Relaxed structures: InAl3As2Sb2

In InAl3As2Sb2, one Al atom in 12 (site 1 of 2) was replaced by Zn or Cd. All runs used one cell of 32 atoms, in which the atoms and the lattice relaxed.

InAl3As2Sb2 (Cmm2), relaxed in r2SCAN+SOC:
{"group": "Cmm2", "cell": {"a": 8.495, "b": 8.536, "c": 6.029}, "sites": [["Al", "2a", 0, 0, 0.4792], ["Al", "4c", 0.25, 0.25, 0.0183], ["As", "4e", 0, 0.2404, 0.2407], ["In", "2b", 0, 0.5, 0.4838], ["Sb", "4d", 0.2404, 0, 0.7595]]}

InAl3As2Sb2 (Cmm2), relaxed in HSE06:
{"group": "Cmm2", "cell": {"a": 8.493, "b": 8.533, "c": 6.027}, "sites": [["Al", "2a", 0, 0, 0.4798], ["Al", "4c", 0.25, 0.25, 0.0179], ["As", "4e", 0, 0.2406, 0.241], ["In", "2b", 0, 0.5, 0.4838], ["Sb", "4d", 0.2407, 0, 0.7594]]}

Zn substituting for Al (site 1 of 2) in InAl3As2Sb2 (Cmm2), 1 in 12, relaxed in r2SCAN:
32
Lattice="0.0128 8.4849 6.0334 -0.0128 -8.4849 6.0334 8.5212 0.0128 -6.0334" pbc="T T T"
As 6.471 -0.001 -4.575
Sb 8.523 2.047 -1.451
Sb 8.508 -6.423 -1.443
Sb 4.294 -2.211 -1.431
Sb 8.481 -2.012 -1.431
Sb 4.268 2.199 -1.443
Al 6.377 -6.354 0.133
Al 2.141 -2.122 0.092
Zn 6.388 -2.112 0.142
Al 2.134 2.124 0.112
Al 6.398 2.131 0.133
Al 6.401 6.373 0.112
As 6.293 -4.243 1.44
As 2.064 -0.001 1.447
As 6.483 0.02 1.44
As 2.204 -4.239 1.452
As 6.317 4.263 1.459
Al 4.269 -4.255 2.876
In 8.486 -4.236 2.9
Al 0.013 -0.018 2.887
In 4.29 0.013 2.9
Al 8.506 0.032 2.876
Al 4.254 4.267 2.887
Sb 4.26 -2.198 4.567
Sb 8.515 -2.025 4.567
Sb 4.266 2.214 4.582
Al 2.113 -2.114 6.126
Al 2.134 2.124 6.145
As 2.191 -4.235 7.48
As 2.05 0.003 7.486
In 4.26 -0.021 8.966
In 0.007 4.269 8.966

Zn substituting for Al (site 1 of 2) in InAl3As2Sb2 (Cmm2), 1 in 12, relaxed in PBEsol:
32
Lattice="0.0108 8.4596 6.0139 -0.0108 -8.4596 6.0139 8.4937 0.0108 -6.0139" pbc="T T T"
Sb 8.481 -6.406 -1.441
Sb 4.292 -2.206 -1.421
Sb 8.443 -2.007 -1.421
Sb 8.494 2.035 -1.448
Sb 4.254 2.193 -1.441
Al 6.358 -6.335 0.134
Al 2.136 -2.116 0.089
Zn 6.368 -2.107 0.144
Al 2.126 2.118 0.113
Al 6.377 2.121 0.134
Al 6.378 6.353 0.111
As 2.194 -4.225 1.449
As 6.28 -4.219 1.429
As 2.063 -0.002 1.444
As 6.455 0.006 1.429
As 6.302 4.247 1.456
As 6.455 8.458 1.456
Al 4.259 -4.243 2.863
In 8.458 -4.228 2.895
Al 0.013 -0.021 2.875
In 4.277 0.014 2.895
Al 8.477 0.03 2.863
Al 4.239 4.257 2.875
Sb 4.247 -2.194 4.55
Sb 8.489 -2.02 4.55
Sb 4.252 2.211 4.566
Al 2.105 -2.109 6.103
Al 2.126 2.118 6.125
As 2.178 -4.222 7.458
As 2.048 0.001 7.462
In 4.244 -0.024 8.941
In 0.009 4.259 8.941

Zn substituting for Al (site 1 of 2) in InAl3As2Sb2 (Cmm2), 1 in 12, relaxed in HSE06:
32
Lattice="0.0171 8.4667 6.0541 -0.0171 -8.4667 6.0541 8.5115 0.0171 -6.0541" pbc="T T T"
As 6.464 0.002 -4.59
Sb 8.495 -6.399 -1.443
Sb 4.28 -2.205 -1.448
Sb 8.479 -2.003 -1.448
Sb 4.264 2.192 -1.443
Al 6.365 -6.339 0.13
Al 2.138 -2.119 0.093
Zn 6.379 -2.104 0.146
Al 2.132 2.121 0.11
Al 6.394 2.132 0.13
Al 6.396 6.363 0.109
As 2.198 -4.231 1.459
As 6.28 -4.243 1.457
As 2.068 0 1.45
As 6.478 0.035 1.457
As 6.312 4.257 1.464
Al 4.259 -4.25 2.894
In 8.473 -4.226 2.911
Al 0.018 -0.015 2.892
In 4.286 0.019 2.911
Al 8.5 0.043 2.894
Al 4.246 4.257 2.892
Sb 4.253 -2.19 4.583
Sb 8.506 -2.018 4.583
Sb 0.004 2.029 4.6
Sb 4.261 2.213 4.6
Al 2.11 -2.106 6.148
Al 2.132 2.121 6.162
As 2.18 -4.225 7.504
As 2.049 0.006 7.513
In 4.255 -0.015 8.99
In 0.009 4.257 8.99

Cd substituting for Al (site 1 of 2) in InAl3As2Sb2 (Cmm2), 1 in 12, relaxed in r2SCAN:
32
Lattice="0.0232 8.5338 6.0549 -0.0232 -8.5338 6.0549 8.5505 0.0233 -6.0549" pbc="T T T"
Sb 4.281 2.204 -1.432
Al 6.386 -6.428 0.134
Al 2.115 -2.136 0.093
Al 2.143 2.139 0.112
Al 6.428 2.196 0.134
Al 6.43 6.418 0.109
Cd 6.407 -2.116 0.161
As 2.08 0.007 1.436
As 6.301 -4.389 1.523
As 6.513 0.157 1.523
As 6.343 4.317 1.463
As 6.518 8.518 1.463
Al 4.257 -4.302 2.909
In 8.527 -4.264 2.931
Al 0.029 0.002 2.872
In 4.287 0.032 2.931
Al 4.258 4.276 2.872
Sb 0.062 -2.028 4.542
Sb 4.224 6.307 4.542
Sb -0.017 -6.459 4.622
Sb 4.289 -2.21 4.572
Sb 8.525 -2.022 4.572
Sb 0.008 2.036 4.605
Sb 4.278 2.243 4.606
Al 2.149 -2.119 6.148
Al 2.143 2.139 6.164
As 2.183 -4.262 7.491
As 2.057 0.013 7.504
As 2.23 4.266 7.504
Al 0.007 0.047 8.964
In 4.272 0.002 8.985
In 0.015 4.276 8.985

Cd substituting for Al (site 1 of 2) in InAl3As2Sb2 (Cmm2), 1 in 12, relaxed in PBEsol:
32
Lattice="0.0209 8.5066 6.035 -0.0209 -8.5066 6.035 8.5221 0.021 -6.035" pbc="T T T"
Sb 4.267 2.197 -1.43
Al 6.368 -6.407 0.135
Al 2.109 -2.129 0.092
Al 2.136 2.132 0.112
Al 6.405 2.185 0.135
Al 6.407 6.396 0.108
Cd 6.386 -2.111 0.158
As 2.08 0.005 1.433
As 6.289 -4.36 1.511
As 6.484 0.139 1.511
As 6.326 4.301 1.461
As 6.488 8.491 1.461
Al 4.245 -4.288 2.895
In 8.5 -4.255 2.927
Al 0.029 0 2.859
In 4.273 0.033 2.927
Al 4.243 4.264 2.859
Sb 0.052 -2.021 4.534
Sb 4.22 6.285 4.534
Sb -0.016 -6.44 4.605
Sb 4.274 -2.204 4.555
Sb 8.498 -2.017 4.555
Sb 0.007 2.024 4.59
Sb 4.265 2.239 4.59
Al 2.141 -2.113 6.127
Al 2.136 2.132 6.144
As 2.171 -4.248 7.468
As 2.054 0.011 7.48
As 2.217 4.253 7.48
Al 0.006 0.045 8.93
In 4.256 -0.001 8.959
In 0.016 4.264 8.959

Cd substituting for Al (site 1 of 2) in InAl3As2Sb2 (Cmm2), 1 in 12, relaxed in r2SCAN+SOC:
32
Lattice="0.0204 8.5328 6.0539 -0.0204 -8.5328 6.0539 8.5489 0.0205 -6.0539" pbc="T T T"
Sb 4.28 2.201 -1.432
Al 6.387 -6.429 0.136
Al 2.116 -2.136 0.093
Al 2.142 2.138 0.113
Al 6.426 2.193 0.136
Al 6.427 6.415 0.109
Cd 6.407 -2.118 0.158
As 2.08 0.006 1.437
As 6.301 -4.389 1.522
As 6.512 0.153 1.522
As 6.339 4.314 1.463
As 6.515 8.516 1.463
Al 4.259 -4.303 2.91
In 8.526 -4.266 2.93
Al 0.029 0.002 2.874
In 4.287 0.031 2.93
Al 4.256 4.275 2.874
Sb 0.063 -2.03 4.54
Sb 4.221 6.307 4.54
Sb -0.016 -6.457 4.622
Sb 4.289 -2.21 4.572
Sb 8.525 -2.026 4.572
Sb 0.008 2.037 4.605
Sb 4.277 2.239 4.605
Al 2.148 -2.12 6.146
Al 2.142 2.138 6.163
As 2.185 -4.262 7.49
As 2.055 0.012 7.502
As 2.23 4.264 7.502
Al 0.006 0.047 8.964
In 4.27 0.001 8.981
In 0.015 4.275 8.981

Cd substituting for Al (site 1 of 2) in InAl3As2Sb2 (Cmm2), 1 in 12, relaxed in HSE06:
32
Lattice="0.0293 8.5233 6.0767 -0.0293 -8.5233 6.0767 8.5236 0.0294 -6.0767" pbc="T T T"
Sb 4.27 2.2 -1.435
Al 6.36 -6.409 0.132
Al 2.115 -2.135 0.101
Al 2.138 2.138 0.11
Al 6.411 2.191 0.132
Al 6.415 6.415 0.11
Cd 6.385 -2.109 0.162
As 2.083 0.009 1.441
As 6.273 -4.376 1.534
As 6.497 0.158 1.534
As 6.324 4.312 1.465
As 6.505 8.517 1.465
Al 4.237 -4.298 2.932
In 8.492 -4.256 2.946
Al 0.034 0.008 2.879
In 4.279 0.039 2.946
Al 4.242 4.269 2.879
Sb 0.062 -2.027 4.541
Sb 4.214 6.303 4.541
Sb -0.023 -6.447 4.642
Sb 4.267 -2.2 4.59
Sb 8.504 -2.017 4.59
Sb 0.011 2.033 4.622
Sb 4.266 2.244 4.622
Al 2.133 -2.112 6.178
Al 2.138 2.138 6.182
As 2.164 -4.256 7.517
As 2.051 0.018 7.534
As 2.225 4.259 7.534
In 4.262 0.012 9.012
Al 0.01 0.051 9.008
In 0.015 4.264 9.012
